La2P4O8BrCl (I4/mmm)

This crystal was modelled from LuSb2O4Cl (P4/mmm) by replacing Lu by La, then replacing 50% of the Cl by Br in an ordered pattern, then replacing Sb by P.

How was it computed?
r2SCAN: meta-GGA DFT (VASP), gave the structure
HSE06: hybrid DFT (VASP), at the r2SCAN geometry
PBEsol: plane-wave DFT (VASP), relaxed for itself

Computing times, on virtual CPUs of a shared Intel Xeon server
Method | k-points | One run
r2SCAN (VASP) | 6×6×6 | not given
r2SCAN (GPAW) | 6×6×6 | 46 min on 8 CPUs
PBEsol (VASP) | 6×6×6 | not given
LAK (VASP) | 6×6×6 | not given
MS0 (VASP) | 6×6×6 | not given
HSE06 (VASP) | 3×3×3 | not given
M06-SX (VASP) | 3×3×3 | not given
One run is the wall time to compute the 16-atom cell from scratch, at fixed geometry with those k-points, plus any analysis of its bands, orbitals and charges, which differs between methods.

A machine-learned potential finds that this structure, once disturbed, distorts and gains at least 630 meV per atom. The formation energy's elemental references include the Br2 molecule and orthorhombic P. The density of states is a broadened average over interpolated bands, and can be 20% or more from the value at the Fermi level itself.

Where are the atoms?
The crystal is tetragonal (I4/mmm). Its primitive cell in POSCAR format:
La2P4O8BrCl
1.0
-3.5901 3.5901 0
-3.5901 -3.5901 0
3.5901 0 8.8161
O Br Cl P La
8 1 1 4 2
Direct
0.3437 0.8429 0.1866
0.8429 0.3437 0.1866
0.6571 0.1563 0.8134
0.1563 0.6571 0.8134
0.8429 0.8429 0.1866
0.3437 0.3437 0.1866
0.1563 0.1563 0.8134
0.6571 0.6571 0.8134
0.25 0.25 0.5
0.75 0.75 0.5
0.1375 0.6375 0.275
0.6375 0.1375 0.275
0.3625 0.8625 0.725
0.8625 0.3625 0.725
0.0001 0.0001 0.0002
0.4999 0.4999 0.9998

What is known of its stability?
At 0 K, PBEsol finds a vibration that is very soft or unstable.

What does the calculation predict?
Property | r2SCAN | HSE06 | PBEsol
Band gap (eV) | 0.07 | 0.50 | 0.00
Formation energy (eV/atom) | −1.587 | n/a | −1.610
Volume per atom (Å³) | 14.20 | n/a | 13.73
Density of states within 0.4 eV of E_F (states/eV per atom) | n/a | n/a | 0.08